Relaxed structures: Mo4Ru6CoNi

A uniaxial stress strained Mo4Ru6CoNi along [001]. Positive strain is tensile. Indices refer to the conventional cell of the ordered crystal (Cm). On the hexagonal axes of the simpler crystal in which Co and Ni aren't told apart, [001] is of the type <10-10>. The atoms and the rest of the lattice relaxed, so that the only stress is the imposed one.

Mo4Ru6CoNi (Cm), -1.5% uniaxial strain along [001], relaxed in r2SCAN:
{"group": "Cm", "cell": {"a": 26.166, "b": 2.743, "c": 4.64, "beta": 100.17}, "sites": [["Co", "2a", 0.4604, 0, 0.4628], ["Mo", "2a", 0.2068, 0.5, 0.3697], ["Mo", "2a", 0.2072, 0, 0.8705], ["Mo", "2a", 0.38, 0, 0.0427], ["Mo", "2a", 0.3808, 0.5, 0.5444], ["Ni", "2a", 0.4605, 0.5, 0.9656], ["Ru", "2a", 0.0379, 0, 0.7066], ["Ru", "2a", 0.0385, 0.5, 0.2043], ["Ru", "2a", 0.12, 0.5, 0.623], ["Ru", "2a", 0.1201, 0, 0.1229], ["Ru", "2a", 0.2934, 0.5, 0.7934], ["Ru", "2a", 0.2943, 0, 0.2941]]}

Mo4Ru6CoNi (Cm), -1.5% uniaxial strain along [001], relaxed in PBEsol:
{"group": "Cm", "cell": {"a": 26.061, "b": 2.728, "c": 4.617, "beta": 100.17}, "sites": [["Co", "2a", 0.4601, 0, 0.4625], ["Mo", "2a", 0.207, 0.5, 0.3702], ["Mo", "2a", 0.2073, 0, 0.8711], ["Mo", "2a", 0.38, 0, 0.0432], ["Mo", "2a", 0.3806, 0.5, 0.5447], ["Ni", "2a", 0.4603, 0.5, 0.9644], ["Ru", "2a", 0.0381, 0, 0.706], ["Ru", "2a", 0.0387, 0.5, 0.2046], ["Ru", "2a", 0.1202, 0.5, 0.623], ["Ru", "2a", 0.1203, 0, 0.1231], ["Ru", "2a", 0.2933, 0.5, 0.7932], ["Ru", "2a", 0.2942, 0, 0.294]]}

Mo4Ru6CoNi (Cm), -0.75% uniaxial strain along [001], relaxed in r2SCAN:
{"group": "Cm", "cell": {"a": 26.146, "b": 2.731, "c": 4.675, "beta": 100.27}, "sites": [["Co", "2a", 0.4603, 0, 0.4615], ["Mo", "2a", 0.2068, 0.5, 0.3714], ["Mo", "2a", 0.2072, 0, 0.8722], ["Mo", "2a", 0.3801, 0, 0.0445], ["Mo", "2a", 0.3808, 0.5, 0.5461], ["Ni", "2a", 0.4605, 0.5, 0.9642], ["Ru", "2a", 0.0379, 0, 0.7063], ["Ru", "2a", 0.0385, 0.5, 0.204], ["Ru", "2a", 0.12, 0.5, 0.6214], ["Ru", "2a", 0.1202, 0, 0.1214], ["Ru", "2a", 0.2935, 0.5, 0.7933], ["Ru", "2a", 0.2943, 0, 0.2937]]}

Mo4Ru6CoNi (Cm), -0.75% uniaxial strain along [001], relaxed in PBEsol:
{"group": "Cm", "cell": {"a": 26.037, "b": 2.717, "c": 4.652, "beta": 100.27}, "sites": [["Co", "2a", 0.4601, 0, 0.4613], ["Mo", "2a", 0.207, 0.5, 0.3718], ["Mo", "2a", 0.2073, 0, 0.8726], ["Mo", "2a", 0.38, 0, 0.0448], ["Mo", "2a", 0.3806, 0.5, 0.5462], ["Ni", "2a", 0.4603, 0.5, 0.9631], ["Ru", "2a", 0.0381, 0, 0.7059], ["Ru", "2a", 0.0387, 0.5, 0.2044], ["Ru", "2a", 0.1202, 0.5, 0.6215], ["Ru", "2a", 0.1203, 0, 0.1217], ["Ru", "2a", 0.2933, 0.5, 0.7931], ["Ru", "2a", 0.2942, 0, 0.2937]]}

Mo4Ru6CoNi (Cm), +0.75% uniaxial strain along [001], relaxed in r2SCAN:
{"group": "Cm", "cell": {"a": 26.095, "b": 2.712, "c": 4.746, "beta": 100.47}, "sites": [["Co", "2a", 0.4603, 0, 0.4593], ["Mo", "2a", 0.2068, 0.5, 0.3745], ["Mo", "2a", 0.2071, 0, 0.8752], ["Mo", "2a", 0.3802, 0, 0.0477], ["Mo", "2a", 0.3807, 0.5, 0.5491], ["Ni", "2a", 0.4606, 0.5, 0.962], ["Ru", "2a", 0.0379, 0, 0.7057], ["Ru", "2a", 0.0386, 0.5, 0.2037], ["Ru", "2a", 0.12, 0.5, 0.6185], ["Ru", "2a", 0.1202, 0, 0.1188], ["Ru", "2a", 0.2935, 0.5, 0.7927], ["Ru", "2a", 0.2943, 0, 0.2927]]}

Mo4Ru6CoNi (Cm), +0.75% uniaxial strain along [001], relaxed in PBEsol:
{"group": "Cm", "cell": {"a": 25.983, "b": 2.699, "c": 4.723, "beta": 100.47}, "sites": [["Co", "2a", 0.46, 0, 0.4592], ["Mo", "2a", 0.2069, 0.5, 0.3746], ["Mo", "2a", 0.2072, 0, 0.8753], ["Mo", "2a", 0.3801, 0, 0.0476], ["Mo", "2a", 0.3806, 0.5, 0.5489], ["Ni", "2a", 0.4603, 0.5, 0.961], ["Ru", "2a", 0.0381, 0, 0.7056], ["Ru", "2a", 0.0387, 0.5, 0.2044], ["Ru", "2a", 0.1202, 0.5, 0.6189], ["Ru", "2a", 0.1203, 0, 0.1193], ["Ru", "2a", 0.2934, 0.5, 0.7925], ["Ru", "2a", 0.2941, 0, 0.2927]]}

Mo4Ru6CoNi (Cm), +1.5% uniaxial strain along [001], relaxed in r2SCAN:
{"group": "Cm", "cell": {"a": 26.064, "b": 2.703, "c": 4.781, "beta": 100.56}, "sites": [["Co", "2a", 0.0398, 0.5, 0.5379], ["Mo", "2a", 0.1193, 0, 0.789], ["Mo", "2a", 0.1198, 0.5, 0.2886], ["Mo", "2a", 0.293, 0.5, 0.4624], ["Mo", "2a", 0.2932, 0, 0.9623], ["Ni", "2a", 0.0394, 0, 0.0399], ["Ru", "2a", 0.2057, 0.5, 0.7036], ["Ru", "2a", 0.2065, 0, 0.2053], ["Ru", "2a", 0.3798, 0.5, 0.8772], ["Ru", "2a", 0.38, 0, 0.3774], ["Ru", "2a", 0.4614, 0, 0.1266], ["Ru", "2a", 0.4621, 0.5, 0.6298]]}

Mo4Ru6CoNi (Cm), +1.5% uniaxial strain along [001], relaxed in PBEsol:
{"group": "Cm", "cell": {"a": 25.95, "b": 2.691, "c": 4.758, "beta": 100.56}, "sites": [["Co", "2a", 0.46, 0, 0.4618], ["Mo", "2a", 0.2069, 0.5, 0.038], ["Mo", "2a", 0.2072, 0, 0.5377], ["Mo", "2a", 0.3802, 0, 0.7116], ["Mo", "2a", 0.3806, 0.5, 0.2111], ["Ni", "2a", 0.4603, 0.5, 0.9606], ["Ru", "2a", 0.0381, 0, 0.3706], ["Ru", "2a", 0.0387, 0.5, 0.8728], ["Ru", "2a", 0.1202, 0.5, 0.6226], ["Ru", "2a", 0.1204, 0, 0.1224], ["Ru", "2a", 0.2934, 0.5, 0.7946], ["Ru", "2a", 0.2942, 0, 0.2961]]}

Mo4Ru6CoNi (Cm), +1.5% uniaxial strain along [001], other dimensions held, relaxed in r2SCAN:
{"group": "Cm", "cell": {"a": 26.135, "b": 2.721, "c": 4.781, "beta": 100.52}, "sites": [["Co", "2a", 0.4602, 0, 0.4588], ["Mo", "2a", 0.2068, 0.5, 0.375], ["Mo", "2a", 0.2071, 0, 0.8756], ["Mo", "2a", 0.3802, 0, 0.0481], ["Mo", "2a", 0.3807, 0.5, 0.5495], ["Ni", "2a", 0.4606, 0.5, 0.9619], ["Ru", "2a", 0.0379, 0, 0.7058], ["Ru", "2a", 0.0387, 0.5, 0.2037], ["Ru", "2a", 0.12, 0.5, 0.6181], ["Ru", "2a", 0.1202, 0, 0.1184], ["Ru", "2a", 0.2935, 0.5, 0.7926], ["Ru", "2a", 0.2942, 0, 0.2924]]}

Mo4Ru6CoNi (Cm), +1.5% uniaxial strain along [001], other dimensions held, relaxed in PBEsol:
{"group": "Cm", "cell": {"a": 26.025, "b": 2.707, "c": 4.758, "beta": 100.52}, "sites": [["Co", "2a", 0.46, 0, 0.4588], ["Mo", "2a", 0.2069, 0.5, 0.375], ["Mo", "2a", 0.2072, 0, 0.8758], ["Mo", "2a", 0.3801, 0, 0.048], ["Mo", "2a", 0.3805, 0.5, 0.5493], ["Ni", "2a", 0.4603, 0.5, 0.9608], ["Ru", "2a", 0.0381, 0, 0.7057], ["Ru", "2a", 0.0387, 0.5, 0.2044], ["Ru", "2a", 0.1202, 0.5, 0.6184], ["Ru", "2a", 0.1203, 0, 0.1189], ["Ru", "2a", 0.2934, 0.5, 0.7923], ["Ru", "2a", 0.2941, 0, 0.2924]]}
